Relaxed structures: WN2

In WN2, one W atom in 8 was replaced by Nb, Mo or Ta. All runs used one cell of 24 atoms, in which the atoms and the lattice relaxed.

WN2 (Fd-3m), relaxed in WC (SIESTA):
{"group": "Fd-3m", "origin": 2, "cell": {"a": 8.532}, "sites": [["N", "16d", 0, 0, 0.5], ["W", "8b", 0.125, 0.125, 0.625]]}

Nb substituting for W in WN2 (Fd-3m), 1 in 8, spin-polarized, relaxed in r2SCAN (our DFT code):
{"group": "P-43m", "cell": {"a": 8.55}, "sites": [["N", "4e", 0.3705, 0.3705, 0.6295], ["N", "12i", 0.124, 0.124, 0.6251], ["Nb", "1b", 0.5, 0.5, 0.5], ["W", "3d", 0, 0, 0.5], ["W", "4e", 0.2482, 0.2482, 0.7518]]}

Nb substituting for W in WN2 (Fd-3m), 1 in 8, spin-polarized, relaxed in PBEsol (our DFT code):
{"group": "P-43m", "cell": {"a": 8.553}, "sites": [["N", "4e", 0.3708, 0.3708, 0.6292], ["N", "12i", 0.1241, 0.1241, 0.625], ["Nb", "1b", 0.5, 0.5, 0.5], ["W", "3d", 0, 0, 0.5], ["W", "4e", 0.2482, 0.2482, 0.7518]]}

Nb substituting for W in WN2 (Fd-3m), 1 in 8, spin-polarized, relaxed in r2SCAN+D3(BJ)-ATM (our DFT code):
{"group": "P-43m", "cell": {"a": 8.542}, "sites": [["N", "4e", 0.3705, 0.3705, 0.6295], ["N", "12i", 0.124, 0.124, 0.6251], ["Nb", "1b", 0.5, 0.5, 0.5], ["W", "3d", 0, 0, 0.5], ["W", "4e", 0.2482, 0.2482, 0.7518]]}

Nb substituting for W in WN2 (Fd-3m), 1 in 8, spin-polarized, relaxed in WC (SIESTA):
{"group": "P-43m", "cell": {"a": 8.575}, "sites": [["N", "4e", 0.3708, 0.3708, 0.6292], ["N", "12i", 0.1241, 0.1241, 0.625], ["Nb", "1b", 0.5, 0.5, 0.5], ["W", "3d", 0, 0, 0.5], ["W", "4e", 0.2482, 0.2482, 0.7518]]}

Mo substituting for W in WN2 (Fd-3m), 1 in 8, relaxed in r2SCAN (our DFT code):
{"group": "P-43m", "cell": {"a": 8.5}, "sites": [["Mo", "1b", 0.5, 0.5, 0.5], ["N", "4e", 0.3754, 0.3754, 0.6246], ["N", "12i", 0.1252, 0.1252, 0.6248], ["W", "3d", 0, 0, 0.5], ["W", "4e", 0.2503, 0.2503, 0.7497]]}

Mo substituting for W in WN2 (Fd-3m), 1 in 8, relaxed in PBEsol (our DFT code):
{"group": "P-43m", "cell": {"a": 8.505}, "sites": [["Mo", "1b", 0.5, 0.5, 0.5], ["N", "4e", 0.3755, 0.3755, 0.6245], ["N", "12i", 0.1252, 0.1252, 0.6247], ["W", "3d", 0, 0, 0.5], ["W", "4e", 0.2504, 0.2504, 0.7496]]}

Mo substituting for W in WN2 (Fd-3m), 1 in 8, relaxed in r2SCAN+D3(BJ)-ATM (our DFT code):
{"group": "P-43m", "cell": {"a": 8.492}, "sites": [["Mo", "1b", 0.5, 0.5, 0.5], ["N", "4e", 0.3754, 0.3754, 0.6246], ["N", "12i", 0.1252, 0.1252, 0.6248], ["W", "3d", 0, 0, 0.5], ["W", "4e", 0.2503, 0.2503, 0.7497]]}

Mo substituting for W in WN2 (Fd-3m), 1 in 8, relaxed in HSE06 (our DFT code):
{"group": "P-43m", "cell": {"a": 8.472}, "sites": [["Mo", "1b", 0.5, 0.5, 0.5], ["N", "4e", 0.3757, 0.3757, 0.6243], ["N", "12i", 0.1253, 0.1253, 0.6247], ["W", "3d", 0, 0, 0.5], ["W", "4e", 0.2505, 0.2505, 0.7495]]}

Mo substituting for W in WN2 (Fd-3m), 1 in 8, relaxed in WC (SIESTA):
{"group": "P-43m", "cell": {"a": 8.529}, "sites": [["Mo", "1b", 0.5, 0.5, 0.5], ["N", "4e", 0.3753, 0.3753, 0.6247], ["N", "12i", 0.1252, 0.1252, 0.6248], ["W", "3d", 0, 0, 0.5], ["W", "4e", 0.2503, 0.2503, 0.7497]]}

Ta substituting for W in WN2 (Fd-3m), 1 in 8, spin-polarized, relaxed in r2SCAN (our DFT code):
{"group": "P-43m", "cell": {"a": 8.548}, "sites": [["N", "4e", 0.3706, 0.3706, 0.6294], ["N", "12i", 0.124, 0.124, 0.6251], ["Ta", "1b", 0.5, 0.5, 0.5], ["W", "3d", 0, 0, 0.5], ["W", "4e", 0.2483, 0.2483, 0.7517]]}

Ta substituting for W in WN2 (Fd-3m), 1 in 8, spin-polarized, relaxed in PBEsol (our DFT code):
{"group": "P-43m", "cell": {"a": 8.553}, "sites": [["N", "4e", 0.3708, 0.3708, 0.6292], ["N", "12i", 0.124, 0.124, 0.6251], ["Ta", "1b", 0.5, 0.5, 0.5], ["W", "3d", 0, 0, 0.5], ["W", "4e", 0.2482, 0.2482, 0.7518]]}

Ta substituting for W in WN2 (Fd-3m), 1 in 8, spin-polarized, relaxed in r2SCAN+D3(BJ)-ATM (our DFT code):
{"group": "P-43m", "cell": {"a": 8.54}, "sites": [["N", "4e", 0.3707, 0.3707, 0.6293], ["N", "12i", 0.124, 0.124, 0.6251], ["Ta", "1b", 0.5, 0.5, 0.5], ["W", "3d", 0, 0, 0.5], ["W", "4e", 0.2483, 0.2483, 0.7517]]}

Ta substituting for W in WN2 (Fd-3m), 1 in 8, spin-polarized, relaxed in WC (SIESTA):
{"group": "P-43m", "cell": {"a": 8.571}, "sites": [["N", "4e", 0.3712, 0.3712, 0.6288], ["N", "12i", 0.1242, 0.1242, 0.625], ["Ta", "1b", 0.5, 0.5, 0.5], ["W", "3d", 0, 0, 0.5], ["W", "4e", 0.2484, 0.2484, 0.7516]]}
